Trigonal Na2PtI6 from first principles

The starting structure is a calculated one, made by putting other elements into a structure from the Materials Project or the Crystallography Open Database and relaxing it with the learned potential PET-OMat.

r2SCAN+D3(BJ): meta-GGA DFT (our DFT code), gave the structure
HSE06+D3(BJ): hybrid DFT (our DFT code), relaxed for itself
rVV10: plane-wave DFT (our DFT code), relaxed for itself

Computing times, on virtual CPUs of a shared AMD EPYC server
Method | k-points | One run
r2SCAN+D3(BJ) (our DFT code) | 4×4×4 | 80 s on 1 CPU
r2SCAN+D3(BJ) (GPAW) | 4×4×4 | not given
rVV10 (our DFT code) | 4×4×4 | 27 s on 1 CPU
r2SCAN (VASP) | 4×4×4 | not given
HSEsol (VASP) | 2×2×2 | not given
HSE06+D3(BJ) (our DFT code) | 2×2×2 | 86 s on 1 CPU
One run is the wall time to compute the 9-atom cell from scratch, at fixed geometry with those k-points, plus any analysis of its bands, orbitals and charges, which differs between methods. Semilocal runs correct the energies, forces and stresses of HSE06+D3(BJ) (our DFT code) for a coarse k-mesh, and a single run's time leaves them out.

Spin-orbit coupling is left out of the properties listed below, though the crystal holds I and Pt. The formation energy's elemental references include the I2 molecule. HSE06+D3(BJ) (our DFT code): In tests on layered crystals, this functional made a layer's own lattice about 1% too small, and put the layers about 3% too close. The HSE06+D3(BJ) k-mesh is coarse, which can put its gap about 0.05 eV off.

The crystal is trigonal (R-3). Its primitive cell in extended XYZ format, in Å:
9
Lattice="3.7813 -6.3417 -2.1832 0 -6.3417 4.3663 -3.7813 -6.3417 -2.1832" pbc="T T T"
Na 0 -13.068 0
Na 0 -5.957 0
I -2.476 -11.096 0.43
I 2.476 -7.929 -0.43
I 1.61 -11.096 1.929
I -1.61 -7.929 -1.929
I 0.865 -11.096 -2.359
I -0.865 -7.929 2.359
Pt 0 0 0

Property | r2SCAN+D3(BJ) | HSE06+D3(BJ) | rVV10
Band gap (eV) | 1.23 | 1.62 | 0.84
Formation energy (eV/atom) | −0.997 | −1.053 | −0.992
Volume per atom (Å³) | 34.90 | 32.57 | 35.00
Bulk modulus (GPa) | n/a | 19 | 18
Harmonic-mean electron mass (m_e) | 1.578 | 1.345 | 1.375

In r2SCAN+D3(BJ) the gap is indirect; the valence edge is mainly I p; the conduction edge is mainly I p and Pt d.

At 0 K, r2SCAN+D3(BJ) finds no imaginary vibration at the zone centre.